Cu3SeF8 (C222)

This crystal was derived from Ag3TeF8 (C222) by replacing Ag by Cu, then replacing Te by Se.

Structure relaxed by r2SCAN in the program VASP. Relaxed separately: PBEsol (VASP).

Computing times, on virtual CPUs of a shared Intel Xeon server
Method | k-points | One run
r2SCAN (VASP) | 7×7×5 | not given
r2SCAN (GPAW) | 7×7×5 | 11 min on 8 CPUs
PBEsol (VASP) | 7×7×5 | not given
MS1 (VASP) | 7×7×5 | not given
PBEsol+DMFT (w2dynamics) | 8×8×6 | not given
One run is the wall time to compute the 12-atom cell from scratch, at fixed geometry with those k-points, plus any analysis of its bands, orbitals and charges, which differs between methods. DMFT's k-points and times are for primitive cells, which can have fewer atoms, and one run covers its bands and all the iterations of its loop.

A machine-learned potential finds that this structure, once disturbed, distorts and gains at least 49 meV per atom. r2SCAN often misses the gap of magnetic compounds like this one. The spins were started parallel, and another order may lie lower.

The crystal is orthorhombic (C222). Its primitive cell in POSCAR format:
Cu3SeF8
1.0
2.6749 -4.9515 0
2.6749 4.9515 0
0 0 6.388
F Cu Se
8 3 1
Direct
0.8023 0.1977 0
0.1977 0.8023 0
0.7995 0.2005 0.5
0.2005 0.7995 0.5
0.2291 0.265 0.7213
0.7709 0.735 0.7213
0.265 0.2291 0.2787
0.735 0.7709 0.2787
0 0 0
0 0.5 0.7741
0.5 0 0.2259
0 0 0.5

Cu has 6 F at 1.96 to 2.32 Å; Se has 6 F at 1.94 to 1.99 Å.

Method | Formation energy (eV/atom) | Spin moment per atom (μB) | Volume per atom (Å³)
r2SCAN | −1.462 | 0.08 | 14.10
PBEsol | −1.323 | 0.08 | 14.12

It has no band gap in r2SCAN. The machine-learned potential SevenNet-0 has no result, as it relaxes the parent to another structure. Dynamical mean-field theory (PBEsol+DMFT in w2dynamics; U = 9.4 eV and J = 0.98 eV on Cu d; a static U of 12 eV on F p and 3 eV on Se p) describes the paramagnet at 600 K. Such results depend on U and J, and some true Mott insulators stay metals. The paramagnet is a Fermi liquid. It has a mass enhancement of 1.0 and no large unscreened d moment.